Relaxed structures: Si5C

In Si5C, one C atom in 4 was replaced by B, O or As. All runs used one cell of 24 atoms, in which the atoms and the lattice relaxed.

B substituting for C in Si5C (P2/m), 1 in 4, relaxed in r2SCAN (VASP):
24
Lattice="0 7.1043 0 -6.3092 3.5521 -0.0558 0.0785 3.5521 8.9258" pbc="T T T"
Si -1.122 3.552 0.301
Si -1.106 7.104 0.312
Si -4.123 5.302 0.584
Si -4.123 8.906 0.584
Si -1.319 3.552 2.697
Si -1.325 7.104 2.659
Si -3.935 5.284 2.894
Si -3.935 8.925 2.894
Si -6.264 5.301 3.235
Si -6.264 8.908 3.235
C -3.134 3.552 3.609
B -3.157 7.104 3.684
C -3.097 10.656 5.242
C -3.106 7.104 5.359
Si -6.258 8.886 5.512
Si -6.258 12.427 5.512
Si -2.284 5.342 5.993
Si -2.284 8.866 5.993
Si -4.905 7.104 6.171
Si -4.895 10.656 6.166
Si -2.132 5.314 8.303
Si -2.132 8.894 8.303
Si -5.124 7.104 8.519
Si -5.104 10.656 8.568

B substituting for C in Si5C (P2/m), 1 in 4, relaxed in PBEsol (VASP):
24
Lattice="0 7.0672 0 -6.2922 3.5336 -0.0634 0.0891 3.5336 8.9155" pbc="T T T"
Si -1.127 3.534 0.293
Si -1.108 7.067 0.312
Si -4.103 5.271 0.604
Si -4.103 8.864 0.604
Si -1.333 3.534 2.688
Si -1.347 7.067 2.656
Si -3.906 5.256 2.909
Si -3.906 8.879 2.909
Si -6.243 5.27 3.208
Si -6.243 8.864 3.208
C -3.123 3.534 3.619
B -3.151 7.067 3.692
C -3.072 10.601 5.217
C -3.085 7.067 5.346
Si -6.232 8.843 5.499
Si -6.232 12.359 5.499
Si -2.282 5.311 5.962
Si -2.282 8.823 5.962
Si -4.869 7.067 6.158
Si -4.85 10.601 6.159
Si -2.126 5.282 8.267
Si -2.126 8.852 8.267
Si -5.097 7.067 8.503
Si -5.074 10.601 8.558

O substituting for C in Si5C (P2/m), 1 in 4, relaxed in r2SCAN (VASP):
24
Lattice="0 7.4175 0 -6.2691 3.7087 -0.0966 0.1362 3.7087 8.906" pbc="T T T"
Si -1.102 3.709 0.299
Si -4.13 5.494 0.408
Si -1.181 7.417 0.384
Si -4.13 9.341 0.408
Si -4.228 4.87 2.601
Si -4.228 9.964 2.601
Si -1.262 3.709 2.703
Si -1.422 7.417 2.867
Si -0.066 1.807 3.34
Si -0.066 5.61 3.34
C -3.012 3.709 3.658
O -2.861 7.417 3.829
C -2.897 7.417 5.305
C -2.981 11.126 5.251
Si -6.072 9.271 5.5
Si -6.072 12.981 5.5
Si -2.126 5.542 5.995
Si -4.791 7.417 6.027
Si -2.126 9.293 5.995
Si -4.789 11.126 6.138
Si -1.991 5.562 8.31
Si -1.991 9.273 8.31
Si -5.088 7.417 8.392
Si -4.985 11.126 8.55

O substituting for C in Si5C (P2/m), 1 in 4, relaxed in PBEsol (VASP):
24
Lattice="0 7.3994 0 -6.2346 3.6997 -0.079 0.1109 3.6997 8.8785" pbc="T T T"
Si -1.092 3.7 0.302
Si -4.089 5.468 0.441
Si -1.184 7.399 0.379
Si -4.089 9.331 0.441
Si -4.181 4.888 2.643
Si -4.181 9.911 2.643
Si -1.27 3.7 2.701
Si -1.454 7.399 2.835
Si -0.08 1.792 3.332
Si -0.08 5.608 3.332
C -3.004 3.7 3.675
O -2.911 7.399 3.803
C -2.966 11.099 5.24
C -2.908 7.399 5.259
Si -6.059 9.257 5.523
Si -6.059 12.941 5.523
Si -2.158 5.536 5.948
Si -2.158 9.263 5.948
Si -4.77 7.399 6.019
Si -4.754 11.099 6.15
Si -1.998 5.555 8.258
Si -1.998 9.244 8.258
Si -5.084 7.399 8.38
Si -4.958 11.099 8.559

As substituting for C in Si5C (P2/m), 1 in 4, relaxed in r2SCAN (VASP):
24
Lattice="0 7.4584 0 -6.2969 3.7292 0.0275 -0.0391 3.7292 8.9091" pbc="T T T"
Si -1.098 7.458 0.215
Si -1.118 3.729 0.3
Si -4.127 5.554 0.581
Si -4.127 9.363 0.581
Si -1.091 7.458 2.559
Si -1.336 3.729 2.711
Si -4.067 5.299 2.891
Si -4.067 9.617 2.891
Si -0.035 1.872 3.339
Si -0.035 5.586 3.339
As -3.24 7.458 3.567
C -3.176 3.729 3.665
C -3.167 11.188 5.305
C -3.171 7.458 5.567
Si -6.307 9.346 5.651
Si -6.307 13.029 5.651
Si -2.376 5.584 6.021
Si -2.376 9.333 6.021
Si -5.03 7.458 6.233
Si -4.972 11.188 6.232
Si -2.207 5.597 8.342
Si -2.207 9.32 8.342
Si -5.206 7.458 8.566
Si -5.19 11.188 8.671

As substituting for C in Si5C (P2/m), 1 in 4, relaxed in PBEsol (VASP):
24
Lattice="0 7.4551 0 -6.2713 3.7275 0.0298 -0.0423 3.7275 8.8851" pbc="T T T"
Si -1.095 7.455 0.188
Si -1.119 3.728 0.296
Si -4.105 5.547 0.601
Si -4.105 9.363 0.601
Si -1.095 7.455 2.532
Si -1.349 3.728 2.707
Si -4.049 5.28 2.903
Si -4.049 9.63 2.903
Si -0.044 1.87 3.333
Si -0.044 5.585 3.333
As -3.244 7.455 3.545
C -3.157 3.728 3.684
C -3.142 11.183 5.284
C -3.149 7.455 5.541
Si -6.283 9.348 5.659
Si -6.283 13.018 5.659
Si -2.387 5.584 5.984
Si -2.387 9.327 5.984
Si -4.995 7.455 6.208
Si -4.926 11.183 6.229
Si -2.209 5.598 8.3
Si -2.209 9.312 8.3
Si -5.177 7.455 8.539
Si -5.163 11.183 8.665
